Relaxed structures: InGaO3

In InGaO3, every Ga atom was replaced by Sc or V. Each began in the structure of InGaO3, and the atoms and the lattice relaxed within its symmetry.

VInO3 (R3c), spin-polarized, relaxed in PBE (VASP):
{"group": "R3c", "cell": {"a": 5.346, "c": 13.966}, "sites": [["In", "6a", 0, 0, 0.3656], ["O", "18b", 0.0134, 0.3888, 0.9111], ["V", "6a", 0, 0, 0.151]]}

ScInO3 (R3c), held on the lattice of InGaO3, relaxed in PBE (VASP):
{"group": "R3c", "cell": {"a": 5.33, "c": 14.045}, "sites": [["In", "6a", 0, 0, 0.3612], ["O", "18b", 0.0177, 0.3061, 0.2481], ["Sc", "6a", 0, 0, 0.1446]]}
